Relaxed structures: Sc3GaAlN5

In Sc3GaAlN5, every Ga atom was replaced by B or In. Each began in the structure of Sc3GaAlN5, and the atoms and the lattice relaxed within its symmetry.

Sc3GaAlN5 (Cm), relaxed in PBEsol:
{"group": "Cm", "cell": {"a": 10.218, "b": 3.087, "c": 7.504, "beta": 119.51}, "sites": [["Al", "2a", 0.1997, 0, 0.8006], ["Ga", "2a", 0.4029, 0, 0.5991], ["N", "2a", 0.0028, 0, 0.5148], ["N", "2a", 0.103, 0.5, 0.8884], ["N", "2a", 0.2013, 0, 0.3036], ["N", "2a", 0.2941, 0.5, 0.7055], ["N", "2a", 0.3955, 0, 0.0918], ["Sc", "2a", 0.1031, 0.5, 0.4081], ["Sc", "2a", 0.3004, 0.5, 0.1992], ["Sc", "2a", 0.497, 0.5, 0.9889]]}

Sc3BAlN5 (Cm), unstable to distortion according to a learned potential, relaxed in r2SCAN:
{"group": "Cm", "cell": {"a": 10.868, "b": 2.986, "c": 7.599, "beta": 121.71}, "sites": [["Al", "2a", 0.2891, 0.5, 0.1858], ["B", "2a", 0.493, 0, 0.358], ["N", "2a", 0.01, 0, 0.4681], ["N", "2a", 0.1138, 0.5, 0.903], ["N", "2a", 0.2389, 0, 0.2863], ["N", "2a", 0.3221, 0.5, 0.7307], ["N", "2a", 0.4193, 0, 0.1371], ["Sc", "2a", 0.026, 0, 0.038], ["Sc", "2a", 0.2031, 0, 0.7906], ["Sc", "2a", 0.3847, 0, 0.6022]]}

Sc3InAlN5 (Cm), relaxed in PBEsol:
{"group": "Cm", "cell": {"a": 10.423, "b": 3.137, "c": 7.644, "beta": 119.31}, "sites": [["Al", "2a", 0.2025, 0, 0.8039], ["In", "2a", 0.3999, 0, 0.6002], ["N", "2a", 0.0099, 0, 0.5062], ["N", "2a", 0.1085, 0.5, 0.8985], ["N", "2a", 0.1953, 0, 0.2914], ["N", "2a", 0.2885, 0.5, 0.713], ["N", "2a", 0.3968, 0, 0.0931], ["Sc", "2a", 0.1006, 0.5, 0.404], ["Sc", "2a", 0.2993, 0.5, 0.1945], ["Sc", "2a", 0.4985, 0.5, 0.995]]}

Sc3InAlN5 (Cm), held on the lattice of Sc3GaAlN5, relaxed in PBEsol:
{"group": "Cm", "cell": {"a": 10.218, "b": 3.087, "c": 7.504, "beta": 119.51}, "sites": [["Al", "2a", 0.298, 0.5, 0.196], ["In", "2a", 0.1013, 0.5, 0.3995], ["N", "2a", 0.1032, 0.5, 0.9072], ["N", "2a", 0.2121, 0, 0.287], ["N", "2a", 0.3047, 0.5, 0.7088], ["N", "2a", 0.3911, 0, 0.1016], ["N", "2a", 0.4899, 0.5, 0.4931], ["Sc", "2a", 0.0007, 0, 0.0058], ["Sc", "2a", 0.1992, 0, 0.8036], ["Sc", "2a", 0.3998, 0, 0.5972]]}

Sc3InAlN5 (Cm), held on the lattice of Sc3GaAlN5, relaxed in r2SCAN:
{"group": "Cm", "cell": {"a": 10.265, "b": 3.102, "c": 7.547, "beta": 119.71}, "sites": [["Al", "2a", 0.202, 0, 0.8032], ["In", "2a", 0.3992, 0, 0.6008], ["N", "2a", 0.0103, 0, 0.5082], ["N", "2a", 0.1087, 0.5, 0.8974], ["N", "2a", 0.196, 0, 0.2926], ["N", "2a", 0.2884, 0.5, 0.7126], ["N", "2a", 0.3959, 0, 0.0915], ["Sc", "2a", 0.1004, 0.5, 0.4037], ["Sc", "2a", 0.3002, 0.5, 0.1955], ["Sc", "2a", 0.4989, 0.5, 0.9944]]}
